Relaxed structures: Zr2SeTe3

In Zr2SeTe3, a fraction x of the Te atoms was replaced by S. Every composition used one cell of 12 atoms with 6 of these sites, and the atoms and the lattice relaxed.

Zr2SeTe3 (Pm), relaxed in r2SCAN+D3(BJ):
{"group": "Pm", "cell": {"a": 6.657, "b": 3.93, "c": 6.814, "beta": 90.31}, "sites": [["Se", "1a", 0.767, 0, 0.3318], ["Te", "1a", 0.2589, 0, 0.6675], ["Te", "1b", 0.2673, 0.5, 0.1689], ["Te", "1b", 0.7268, 0.5, 0.8323], ["Zr", "1a", 0.9935, 0, 0.0054], ["Zr", "1b", 0.9866, 0.5, 0.4941]]}

Zr2SeTe3 (Pm), relaxed in rVV10:
{"group": "Pm", "cell": {"a": 6.666, "b": 3.963, "c": 6.867, "beta": 90.37}, "sites": [["Se", "1a", 0.7614, 0, 0.3314], ["Te", "1a", 0.2633, 0, 0.6674], ["Te", "1b", 0.2727, 0.5, 0.1696], ["Te", "1b", 0.7229, 0.5, 0.8322], ["Zr", "1a", 0.9939, 0, 0.0057], ["Zr", "1b", 0.9859, 0.5, 0.4937]]}

Zr2SeTe2S (Cm), relaxed in rVV10:
{"group": "Cm", "cell": {"a": 13.048, "b": 7.771, "c": 9.253, "beta": 133.3}, "sites": [["S", "2a", 0.0641, 0.5, 0.8353], ["S", "2a", 0.4409, 0.5, 0.1654], ["Se", "4b", 0.2046, 0.2455, 0.6599], ["Te", "2a", 0.0323, 0, 0.8434], ["Te", "2a", 0.4699, 0, 0.1543], ["Te", "4b", 0.2818, 0.2449, 0.3405], ["Zr", "2a", 0.0037, 0, 0.4946], ["Zr", "2a", 0.0136, 0.5, 0.5145], ["Zr", "4b", 0.2513, 0.2617, 0.9957]]}

Zr4Se2Te3S3 (Cm), relaxed in rVV10:
{"group": "Cm", "cell": {"a": 13.044, "b": 7.678, "c": 9.251, "beta": 134.01}, "sites": [["S", "2a", 0.058, 0.5, 0.8334], ["S", "2a", 0.064, 0, 0.839], ["S", "2a", 0.4374, 0.5, 0.1673], ["Se", "4b", 0.2068, 0.2481, 0.6624], ["Te", "2a", 0.4713, 0, 0.1582], ["Te", "4b", 0.2763, 0.2452, 0.3383], ["Zr", "2a", 0.0037, 0, 0.5006], ["Zr", "2a", 0.0128, 0.5, 0.515], ["Zr", "4b", 0.2434, 0.2545, 0.9925]]}

Zr4Se2TeS5 (Cm), relaxed in r2SCAN+D3(BJ):
{"group": "Cm", "cell": {"a": 12.382, "b": 7.468, "c": 8.797, "beta": 132.77}, "sites": [["S", "2a", 0.2225, 0, 0.6729], ["S", "4b", 0.026, 0.2478, 0.8254], ["S", "4b", 0.4744, 0.2492, 0.1748], ["Se", "2a", 0.2926, 0.5, 0.3259], ["Se", "2a", 0.294, 0, 0.3243], ["Te", "2a", 0.1872, 0.5, 0.6768], ["Zr", "2a", 0.0039, 0, 0.0023], ["Zr", "2a", 0.4968, 0, 0.9988], ["Zr", "4b", 0.2511, 0.2459, 0.4993]]}

Zr4Se2TeS5 (Cm), relaxed in rVV10:
{"group": "Cm", "cell": {"a": 12.369, "b": 7.531, "c": 8.815, "beta": 132.38}, "sites": [["S", "2a", 0.2207, 0, 0.6733], ["S", "4b", 0.0271, 0.248, 0.8245], ["S", "4b", 0.473, 0.2495, 0.1757], ["Se", "2a", 0.2946, 0.5, 0.3245], ["Se", "2a", 0.2967, 0, 0.3236], ["Te", "2a", 0.1855, 0.5, 0.6788], ["Zr", "2a", 0.0047, 0, 0.0015], ["Zr", "2a", 0.4956, 0, 0.9994], ["Zr", "4b", 0.251, 0.2459, 0.4992]]}

Zr2SeS3 (Pm), relaxed in r2SCAN+D3(BJ):
{"group": "Pm", "cell": {"a": 5.949, "b": 3.699, "c": 6.405, "beta": 90.17}, "sites": [["S", "1a", 0.2462, 0, 0.6671], ["S", "1b", 0.2423, 0.5, 0.1675], ["S", "1b", 0.7639, 0.5, 0.8324], ["Se", "1a", 0.7349, 0, 0.333], ["Zr", "1a", 0.0041, 0, 0.9976], ["Zr", "1b", 0.0087, 0.5, 0.5023]]}

Zr2SeS3 (Pm), relaxed in rVV10:
{"group": "Pm", "cell": {"a": 5.944, "b": 3.731, "c": 6.461, "beta": 90.15}, "sites": [["S", "1a", 0.25, 0, 0.667], ["S", "1b", 0.2457, 0.5, 0.1674], ["S", "1b", 0.7606, 0.5, 0.8324], ["Se", "1a", 0.7297, 0, 0.3331], ["Zr", "1a", 0.0041, 0, 0.9975], ["Zr", "1b", 0.0099, 0.5, 0.5024]]}
